Orthorhombic CdSbP from first principles

This crystal was modelled from CdAsP (I212121) by replacing As by Sb.

How was it computed?
We optimised the atoms and lattice with plane-wave r2SCAN in our DFT code, keeping the symmetry. For comparison we relaxed it with the hybrid HSE06 (our DFT code), PBEsol (our DFT code) and the machine-learned potential SevenNet-l3i5.

Computing times, on virtual CPUs of a shared AMD EPYC server
Method | k-points | One run
r2SCAN (our DFT code) | 9×9×9 | 2.1 min on 1 CPU
r2SCAN (VASP) | 9×9×9 | not given
PBEsol (our DFT code) | 9×9×9 | 73 s on 1 CPU
SCAN (VASP) | 9×9×9 | not given
HSEsol (our DFT code) | 5×5×5 | 68 s on 2 CPUs
HSE06 (our DFT code) | 9×9×9 | 66 s on 16 CPUs
SevenNet-l3i5 | n/a | under 1 s on 1 CPU
One run is the wall time to compute the 6-atom cell from scratch, at fixed geometry with those k-points, plus any analysis of its bands, orbitals and charges, which differs between methods.

Spin-orbit coupling is left out of the properties listed below, though the crystal holds Sb. The formation energy's elemental references include orthorhombic P. The density of states is a broadened average over interpolated bands, and can be 20% or more from the value at the Fermi level itself.

Where are the atoms?
The crystal is orthorhombic (I212121). Its primitive cell in POSCAR format:
CdSbP
1.0
-2.4057 3.776 4.3987
2.4057 -3.776 4.3987
2.4057 3.776 -4.3987
P Sb Cd
2 2 2
Direct
0.9227 0.1727 0.75
0.5773 0.3273 0.25
0.5337 0.75 0.2837
0.9663 0.25 0.2163
0.25 0.8969 0.6469
0.75 0.6031 0.8531

What is known of its stability?
At 0 K, PBEsol finds no imaginary vibration at the zone centre.

What does the calculation predict?
Property | r2SCAN | HSE06 | PBEsol | SevenNet-l3i5
Band gap (eV) | 0.25 | 0.48 | 0.00 | n/a
Formation energy (eV/atom) | −0.079 | −0.076 | 0.000 | −0.026
Volume per atom (Å³) | 26.64 | 26.65 | 25.50 | 27.57
Bulk modulus (GPa) | n/a | n/a | 40 | 27
Density of states at E_F (states/eV per atom) | n/a | n/a | 0.01 | n/a
Shear modulus (GPa) | n/a | n/a | 21 | 10
Debye temperature from elasticity (K) | n/a | n/a | 218 | 154
Highest phonon at Γ (cm⁻¹) | n/a | n/a | 334 | 308